Crystal record: V2TaNbO8 (C222)

The starting structure is that of VNbO4 (I-4m2), with 1/2 of the Nb replaced by Ta in one ordered arrangement.

How was it computed?
VASP relaxed the cell in PBE, with PBE PAW potentials (O, V_sv, Nb_sv, Ta_pv), a 520 eV cutoff, Gaussian smearing of 0.1 eV. A copy was also relaxed with the machine-learned potential SevenNet-0.

Computing times, on virtual CPUs of a shared server
Method | k-points | One run
PBE (VASP) | 6×6×6 | 2.7 min on 8 CPUs
SevenNet-0 | n/a | under 1 s on 1 CPU
One run is the wall time to compute the 12-atom cell from scratch, at fixed geometry with those k-points, plus any analysis of its bands, orbitals and charges, which differs between methods.

The density of states is a broadened average over interpolated bands, and can be 20% or more from the value at the Fermi level itself. PBE often misses the gap of magnetic compounds like this one. Bulk V2TaNbO8 was computed with parallel spins. At its relaxed geometry under PBE, one antiparallel start ends about 175 meV per magnetic atom higher, and no other order was tried.

Where are the atoms?
The crystal is orthorhombic (C222). Its primitive cell in extended XYZ format, in Å:
12
Lattice="-2.9463 -4.8059 0 5.6371 0 0 0 0 5.5083" pbc="T T T"
O 1.688 -3.791 4.13
O 3.879 -0.984 2.754
O 1.003 -1.015 4.13
O -1.188 -3.821 2.754
O 0.341 -1.385 1.378
O -0.407 -3.384 0
O 2.349 -3.42 1.378
O 3.097 -1.422 0
V 2.819 0 4.131
V -1.473 -2.403 1.377
Nb 1.345 -2.403 0
Ta 0 0 2.754

What does the calculation predict?
Property | PBE | SevenNet-0
Formation energy (eV/atom) | −2.545 | n/a
Spin moment per atom (μB) | 0.32 | n/a
Volume per atom (Å³) | 12.44 | 12.90
Bulk modulus (GPa) | n/a | 151
Density of states within 0.4 eV of E_F (states/eV per atom) | 0.49 | n/a

It has no band gap in PBE, and the states at the Fermi level are mainly V d.

What is known of its stability?
At 0 K, SevenNet-0 finds no imaginary vibration at the zone centre.